Relaxed structures: Fe4Ir7Ni

The amount of Ru in Fe4Ir7Ni was varied, by putting it in place of one Fe atom (site 1 of 2) in cells of 48 and 12 atoms. In each cell the atoms and the lattice relaxed.

Fe4Ir7Ni (P-3m1), spin-polarized, relaxed in r2SCAN:
{"group": "P-3m1", "cell": {"a": 2.694, "c": 25.598}, "sites": [["Fe", "2d", "1/3", "2/3", 0.164], ["Fe", "2d", "1/3", "2/3", 0.4166], ["Ir", "1b", 0, 0, 0.5], ["Ir", "2c", 0, 0, 0.2457], ["Ir", "2d", "1/3", "2/3", 0.6651], ["Ir", "2d", "1/3", "2/3", 0.9185], ["Ni", "1a", 0, 0, 0]]}

Ru substituting for Fe (site 1 of 2) in Fe4Ir7Ni (P-3m1), 6.25% Ru, spin-polarized, relaxed in r2SCAN (doubtful):
{"group": "P3m1", "cell": {"a": 5.377, "c": 25.709}, "sites": [["Fe", "1a", 0, 0, 0.4168], ["Fe", "1c", "2/3", "1/3", 0.5838], ["Fe", "1c", "2/3", "1/3", 0.8362], ["Fe", "3d", 0.0005, 0.5002, 0.4171], ["Fe", "3d", 0.1663, 0.3325, 0.8361], ["Fe", "3d", 0.1667, 0.3333, 0.5838], ["Fe", "3d", 0.5001, 0.0002, 0.1635], ["Ir", "1a", 0, 0, 0.6652], ["Ir", "1a", 0, 0, 0.9183], ["Ir", "1b", "1/3", "2/3", 0.2458], ["Ir", "1b", "1/3", "2/3", 0.5007], ["Ir", "1b", "1/3", "2/3", 0.7547], ["Ir", "1c", "2/3", "1/3", 0.081], ["Ir", "1c", "2/3", "1/3", 0.3363], ["Ir", "3d", 0.0002, 0.5001, 0.6653], ["Ir", "3d", 0.167, 0.3341, 0.3352], ["Ir", "3d", 0.1675, 0.335, 0.0799], ["Ir", "3d", 0.3332, 0.1666, 0.5004], ["Ir", "3d", 0.3333, 0.1667, 0.2466], ["Ir", "3d", 0.3333, 0.1667, 0.7544], ["Ir", "3d", 0.5001, 0.0003, 0.9182], ["Ni", "1b", "1/3", "2/3", 0.9982], ["Ni", "3d", 0.3342, 0.1671, 0.9994], ["Ru", "1a", 0, 0, 0.1633]]}

Ru substituting for Fe (site 1 of 2) in Fe4Ir7Ni (P-3m1), 6.25% Ru, spin-polarized, relaxed in PBEsol:
{"group": "P3m1", "cell": {"a": 5.319, "c": 25.386}, "sites": [["Fe", "1a", 0, 0, 0.4174], ["Fe", "1c", "2/3", "1/3", 0.5834], ["Fe", "1c", "2/3", "1/3", 0.8358], ["Fe", "3d", 0.0018, 0.5009, 0.4177], ["Fe", "3d", 0.1664, 0.3329, 0.8358], ["Fe", "3d", 0.1666, 0.3332, 0.5834], ["Fe", "3d", 0.5004, 0.0008, 0.1638], ["Ir", "1a", 0, 0, 0.6642], ["Ir", "1a", 0, 0, 0.917], ["Ir", "1b", "1/3", "2/3", 0.2455], ["Ir", "1b", "1/3", "2/3", 0.5004], ["Ir", "1b", "1/3", "2/3", 0.7545], ["Ir", "1c", "2/3", "1/3", 0.0823], ["Ir", "1c", "2/3", "1/3", 0.3378], ["Ir", "3d", 0, 0.5, 0.6642], ["Ir", "3d", 0.1669, 0.3339, 0.3364], ["Ir", "3d", 0.1681, 0.3361, 0.0809], ["Ir", "3d", 0.3334, 0.1667, 0.7545], ["Ir", "3d", 0.3335, 0.1667, 0.5004], ["Ir", "3d", 0.3351, 0.1676, 0.2468], ["Ir", "3d", 0.5002, 0.0004, 0.9168], ["Ni", "1b", "1/3", "2/3", 0.9983], ["Ni", "3d", 0.3341, 0.167, 0.9994], ["Ru", "1a", 0, 0, 0.1637]]}

Ru substituting for Fe (site 1 of 2) in Fe4Ir7Ni (P-3m1), 25% Ru, spin-polarized, relaxed in r2SCAN:
12
Lattice="2.6936 0 0 -1.3468 2.3327 0 0 0 25.7581" pbc="T T T"
Ir 1.347 0.778 2.032
Ru 0 1.555 4.217
Ir 0 0 6.387
Ir 1.347 0.778 8.675
Fe 0 1.555 10.773
Ir 0 0 12.907
Fe 1.347 0.778 15.042
Ir 0 1.555 17.135
Ir 0 0 19.419
Fe 1.347 0.778 21.512
Ir 0 1.555 23.618
Ni 0 0 25.711

Ru substituting for Fe (site 1 of 2) in Fe4Ir7Ni (P-3m1), 25% Ru, spin-polarized, relaxed in PBEsol:
12
Lattice="2.6668 0 0 -1.3334 2.3095 0 0 0 25.4791" pbc="T T T"
Ir 1.333 0.77 2.001
Ru 0 1.54 4.172
Ir 0 0 6.348
Ir 1.333 0.77 8.634
Fe 0 1.54 10.687
Ir 0 0 12.777
Fe 1.333 0.77 14.877
Ir 0 1.54 16.921
Ir 0 0 19.211
Fe 1.333 0.77 21.268
Ir 0 1.54 23.318
Ni 0 0 25.399
